Relaxed structures: HfSnS2Te2

One point defect at a time was put into HfSnS2Te2: Sn vacancy (next to 2 S and 4 Te); Sn vacancy (next to 4 S and 2 Te). The perfect cell has 36 atoms. Its lattice was held, and the atoms relaxed.

A neutral Sn vacancy (next to 2 S and 4 Te) in HfSnS2Te2 (Cm), 36-atom cell, relaxed in r2SCAN:
35
Lattice="4.7018 0 -6.3981 9.7533 0 6.6576 -2.5257 -11.1996 -6.5278" pbc="T T T"
S 0.901 -9.261 -8.995
Te 4.444 -7.379 -8.647
Te 2.426 -3.822 -5.936
Te 9.653 -7.377 -5.806
Te -1.117 -9.514 -5.597
Te 6.161 -5.904 -5.565
Te 6.111 -1.685 -5.467
S 2.156 -7.5 -5.268
Te 6.079 -9.234 -5.159
Hf 8.817 -9.308 -3.992
Sn 4.71 -3.814 -4.005
Sn 11.937 -7.386 -3.875
Hf 1.336 -5.671 -3.935
Hf 1.342 -9.308 -3.766
Hf 8.564 -5.529 -3.805
Hf 8.569 -1.891 -3.636
S 0.328 -3.577 -2.622
S 7.555 -7.622 -2.492
S 3.388 -5.482 -2.464
S 3.427 -1.939 -2.468
S 10.616 -5.718 -2.334
S 7.343 0 -2.326
S 3.192 -9.36 -2.221
Te 6.969 -3.821 -2.12
S 10.419 -1.839 -2.091
Sn 2.231 -3.708 -0.983
Sn 9.459 -7.492 -0.853
Sn 9.353 0 -0.82
Te 4.452 0 0.681
Te 8.687 -5.296 0.963
S 12.066 0 1.172
S 4.682 -3.699 1.26
Te 8.605 -1.966 1.369
Hf 11.343 -1.892 2.536
Te 9.002 0 3.432

A neutral Sn vacancy (next to 2 S and 4 Te) in HfSnS2Te2 (Cm), 36-atom cell, relaxed in PBEsol:
35
Lattice="4.7235 0 -6.2995 9.6204 0 6.4243 -2.4484 -11.0548 -6.3619" pbc="T T T"
S 1.049 -9.136 -8.768
Te 4.551 -7.219 -8.434
Te 9.603 -7.277 -5.851
Te 2.431 -3.778 -5.913
Te 6.129 -5.975 -5.453
Te -1.176 -9.447 -5.437
Te 5.996 -1.608 -5.375
S 1.98 -7.453 -5.335
Te 6.116 -9.06 -5.086
Hf 8.842 -9.196 -3.966
Sn 11.845 -7.208 -3.855
Hf 1.409 -5.551 -3.881
Sn 4.673 -3.847 -3.917
Hf 8.581 -5.504 -3.819
Hf 1.27 -9.18 -3.627
Hf 8.442 -1.875 -3.565
S 0.411 -3.558 -2.596
S 7.582 -7.497 -2.534
S 3.27 -9.231 -2.352
S 3.414 -5.538 -2.419
S 10.585 -5.516 -2.356
S 3.497 -1.918 -2.406
S 10.442 -1.823 -2.289
S 7.33 0 -2.271
Te 6.999 -3.836 -2.072
Sn 2.332 -3.708 -0.863
Sn 9.504 -7.347 -0.8
Sn 9.505 0 -0.825
Te 3.925 0 0.508
Te 8.577 -5.08 0.909
S 11.883 0 0.878
S 4.428 -3.602 1.027
Te 8.565 -1.994 1.276
Hf 11.291 -1.859 2.396
Te 9.159 0 3.419

A neutral Sn vacancy (next to 4 S and 2 Te) in HfSnS2Te2 (Cm), 36-atom cell, relaxed in r2SCAN (doubtful: a reported test of magnetic order or of stability may not show what is said of it):
35
Lattice="4.7018 0 -6.3981 9.7533 0 6.6576 -2.5257 -11.1996 -6.5278" pbc="T T T"
S 0.794 -9.221 -8.844
Te 4.611 -7.638 -8.539
Te 7.071 -8.34 -6.065
Te -1.128 -9.538 -5.818
Te 2.482 -3.724 -5.736
Te 6.1 -1.662 -5.688
Te 9.709 -7.476 -5.606
S 1.724 -7.292 -5.563
Te 5.73 -6.01 -5.2
Hf 1.307 -9.343 -4.089
Hf 8.534 -1.857 -3.959
Hf 1.198 -5.637 -3.788
Hf 8.579 -9.352 -3.659
Hf 8.426 -5.562 -3.659
Sn 4.831 -3.451 -3.711
Sn 12.059 -7.748 -3.581
S 7.343 0 -2.924
S 3.401 -9.167 -2.812
S 10.628 -2.033 -2.683
S 0.171 -3.722 -2.511
S 7.399 -7.478 -2.381
S 3.163 -5.645 -2.322
S 3.32 -1.979 -2.316
S 10.391 -5.555 -2.192
Te 7.137 -3.562 -2.011
Sn 2.132 -3.994 -0.764
Sn 9.36 -7.206 -0.634
Te 9.597 -2.859 0.463
Te 5.246 0 0.51
S 4.25 -3.907 0.965
Te 8.256 -5.189 1.328
S 11.741 0 1.417
Sn 6.828 0 2.8
Hf 11.105 -1.847 2.869
Te 9.292 0 4.222

A neutral Sn vacancy (next to 4 S and 2 Te) in HfSnS2Te2 (Cm), 36-atom cell, relaxed in PBEsol (doubtful: a reported test of magnetic order or of stability may not show what is said of it):
35
Lattice="4.7235 0 -6.2995 9.6204 0 6.4243 -2.4484 -11.0548 -6.3619" pbc="T T T"
S 0.819 -9.251 -8.649
Te 4.763 -7.473 -8.347
Te 7.174 -8.046 -6.206
Te 2.669 -3.69 -5.673
Te 9.84 -7.365 -5.61
S 1.715 -7.3 -5.512
Te -1.264 -9.588 -5.379
Te 5.908 -1.466 -5.317
Te 5.756 -5.818 -5.19
Hf 1.449 -9.277 -3.936
Hf 1.232 -5.542 -3.854
Hf 8.621 -1.778 -3.874
Hf 8.404 -5.512 -3.792
Hf 8.51 -9.28 -3.745
Sn 4.703 -3.542 -3.398
Sn 11.875 -7.513 -3.335
S 3.488 -9.091 -2.694
S 7.383 0 -2.736
S 7.271 -7.423 -2.572
S 0.099 -3.632 -2.635
S 10.66 -1.964 -2.631
S 3.174 -5.447 -2.298
S 3.268 -1.804 -2.288
S 10.346 -5.608 -2.235
Te 7.211 -3.582 -1.985
Sn 2.011 -3.692 -0.805
Sn 9.183 -7.362 -0.742
Te 9.622 -3.009 0.156
Te 4.906 0 0.412
S 4.164 -3.755 0.85
S 11.323 0 1.017
Te 8.204 -5.236 1.171
Sn 6.972 0 2.473
Hf 10.959 -1.775 2.617
Te 9.594 0 4.39
